Relaxed structures: KSn2Se4

In KSn2Se4, one Se atom in 16 (site 2 of 5) was replaced by Br or Te. All runs used one cell of 28 atoms, in which the atoms and the lattice relaxed.

KSn2Se4 (P1), relaxed in r2SCAN:
28
Lattice="-5.768 -0.0001 -7.4673 -3.2815 9.5783 0.0053 7.3588 0.0003 -7.4889" pbc="T T T"
Se 0.173 7.7 -12.081
Sn -1.369 -0.001 -11.875
Se 0.433 3.639 -11.244
Se -2.85 5.939 -11.241
Sn -2.044 3.615 -10.523
Sn 1.237 5.963 -10.528
Se -0.191 0.001 -9.67
Sn -2.417 0.001 -8.185
Sn 4.147 0.001 -8.196
Se -2.447 3.145 -8.122
Se 4.117 3.145 -8.133
Se -5.728 6.433 -8.116
Se 0.836 6.433 -8.127
K -5.755 2.975 -7.482
K 0.809 2.975 -7.493
K -2.472 6.605 -7.491
K 4.091 6.605 -7.502
Se -0.506 0 -6.28
Se 6.057 0 -6.291
Se -3.903 1.878 -4.598
Se 2.661 1.878 -4.609
Se -0.622 7.7 -4.603
Sn -2.164 -0.001 -4.397
Se -0.362 3.639 -3.766
Se -3.645 5.939 -3.763
Sn 0.442 5.962 -3.05
Sn -2.84 3.615 -3.045
Se -0.986 0.001 -2.192

KSn2Se4 (P1), relaxed in PBEsol:
28
Lattice="-5.7047 -0.0004 -7.4095 -3.222 9.4308 -0.0123 7.1855 0.0003 -7.3596" pbc="T T T"
Se 0.08 7.559 -11.984
Sn -1.389 -0.001 -11.788
Se 0.463 3.494 -11.026
Se -2.761 5.935 -11.043
Sn -2.045 3.555 -10.401
Sn 1.178 5.876 -10.387
Se -0.237 0.001 -9.568
Sn -2.473 -0.001 -8.099
Sn 3.972 -0.001 -8.074
Se -2.504 3.066 -8.004
Se 3.941 3.066 -7.979
Se -5.724 6.365 -8.014
Se 0.721 6.365 -7.989
K -5.75 2.967 -7.43
K 0.696 2.967 -7.405
K -2.524 6.463 -7.42
K 3.921 6.464 -7.395
Se -3.687 9.429 -6.296
Se 2.758 9.429 -6.271
Se -3.878 1.875 -4.618
Se 2.567 1.875 -4.593
Se -0.66 7.559 -4.599
Sn -2.129 -0.001 -4.404
Se -3.501 5.935 -3.658
Se -0.277 3.494 -3.642
Sn -2.785 3.555 -3.016
Sn 0.437 5.876 -3.003
Se -0.977 0.001 -2.184

Br substituting for Se (site 2 of 5) in KSn2Se4 (P1), 1 in 16, relaxed in r2SCAN:
28
Lattice="-5.6836 -0.0052 -7.5989 -3.2693 9.5033 0.0356 7.4211 0.0041 -7.7361" pbc="T T T"
Se 0.269 7.627 -12.412
Sn -4.581 9.482 -12.091
Se -2.757 5.909 -11.456
Se 0.525 3.553 -11.447
Sn -1.971 3.571 -10.768
Sn 1.299 5.917 -10.834
Se -3.419 9.5 -9.864
Sn -2.357 0.013 -8.396
Sn 4.261 0.06 -8.4
Se -2.372 3.122 -8.358
Se 4.263 3.107 -8.426
Se 0.962 6.428 -8.42
Se -5.643 6.355 -8.325
K 0.9 2.975 -7.762
K -2.369 6.575 -7.765
K 4.196 6.552 -7.663
K -5.619 3.001 -7.427
Se -0.374 0.013 -6.594
Se 6.049 0.011 -6.415
Se 2.633 1.872 -4.747
Se -0.631 7.6 -4.711
Se -3.89 1.813 -4.603
Sn -5.26 9.474 -4.539
Se -0.363 3.576 -3.874
Se -3.638 5.917 -3.798
Sn -2.823 3.585 -3.119
Sn 0.446 5.891 -3.129
Br -0.727 0.025 -1.947

Br substituting for Se (site 2 of 5) in KSn2Se4 (P1), 1 in 16, relaxed in PBEsol:
28
Lattice="-5.5645 0.0018 -7.4973 -3.2045 9.3572 0.0294 7.2596 0.0037 -7.6282" pbc="T T T"
Se 0.187 7.544 -12.23
Sn -4.403 9.341 -11.961
Se 0.61 3.426 -11.24
Se -2.602 5.903 -11.25
Sn 1.287 5.839 -10.684
Sn -1.909 3.509 -10.627
Se -3.307 9.36 -9.678
Sn -2.365 0.002 -8.302
Sn 4.032 0.031 -8.255
Se 4.115 3.054 -8.273
Se 0.896 6.353 -8.267
Se -2.36 3.053 -8.218
Se -5.561 6.291 -8.187
K 0.849 2.969 -7.643
K -2.351 6.422 -7.644
K 4.067 6.406 -7.543
K -5.542 2.988 -7.362
Se -0.289 0.009 -6.578
Se 6.003 0.007 -6.433
Se 2.556 1.828 -4.722
Se -0.641 7.491 -4.688
Sn -1.943 0.001 -4.586
Se -3.878 1.801 -4.556
Se -0.271 3.439 -3.764
Se -3.472 5.928 -3.703
Sn -2.754 3.545 -3.067
Sn 0.458 5.809 -3.093
Br -0.842 0.012 -2.01

Te substituting for Se (site 2 of 5) in KSn2Se4 (P1), 1 in 16, relaxed in r2SCAN:
28
Lattice="-5.7466 0.0009 -7.5761 -3.2649 9.6159 -0.0009 7.3081 -0.0007 -7.5736" pbc="T T T"
Se 0.179 7.72 -12.223
Sn -1.404 0.021 -12.034
Se 0.391 3.659 -11.371
Se -2.859 5.979 -11.361
Sn -2.094 3.633 -10.665
Sn 1.216 5.979 -10.656
Se -0.239 0.01 -9.823
Sn 4.162 0.005 -8.274
Se 4.082 3.137 -8.258
Se -2.488 3.159 -8.264
Se 0.819 6.449 -8.252
Se -5.755 6.494 -8.277
Sn -5.722 9.612 -8.326
K 0.766 2.973 -7.637
K -2.486 6.637 -7.641
K -5.75 3.089 -7.431
K 4.025 6.541 -7.432
Se -3.788 9.609 -6.455
Se 6.025 0.009 -6.323
Se 2.618 1.911 -4.682
Se -0.651 7.75 -4.682
Se -3.871 1.845 -4.639
Sn -5.37 9.595 -4.502
Se -3.639 5.899 -3.855
Se -0.356 3.687 -3.829
Sn -2.823 3.598 -3.093
Sn 0.394 6.021 -3.106
Te -3.952 9.608 -2.203

Te substituting for Se (site 2 of 5) in KSn2Se4 (P1), 1 in 16, relaxed in PBEsol:
28
Lattice="-5.6585 -0.003 -7.5068 -3.198 9.4686 -0.0088 7.1402 -0.0007 -7.4618" pbc="T T T"
Se 0.1 7.58 -12.11
Sn -1.382 0.01 -11.955
Se 0.452 3.52 -11.16
Se -2.753 5.966 -11.178
Sn -2.064 3.572 -10.553
Sn 1.181 5.895 -10.505
Se -0.266 0.009 -9.717
Sn -2.512 0.007 -8.261
Se -2.513 3.081 -8.156
Se -5.714 6.432 -8.168
Sn 0.805 9.458 -8.186
Se 3.916 3.039 -8.095
Se 0.727 6.379 -8.105
K -2.511 6.514 -7.584
K 0.674 2.963 -7.541
K -5.711 3.063 -7.401
K 3.882 6.401 -7.358
Se -3.691 9.466 -6.474
Se 2.768 9.466 -6.319
Se 2.541 1.902 -4.685
Se -0.683 7.615 -4.684
Se -3.851 1.841 -4.639
Sn -5.267 9.45 -4.516
Se -3.458 5.912 -3.676
Se -0.257 3.52 -3.645
Sn 0.385 5.932 -3.063
Sn -2.767 3.526 -3.036
Te -3.865 9.461 -2.207
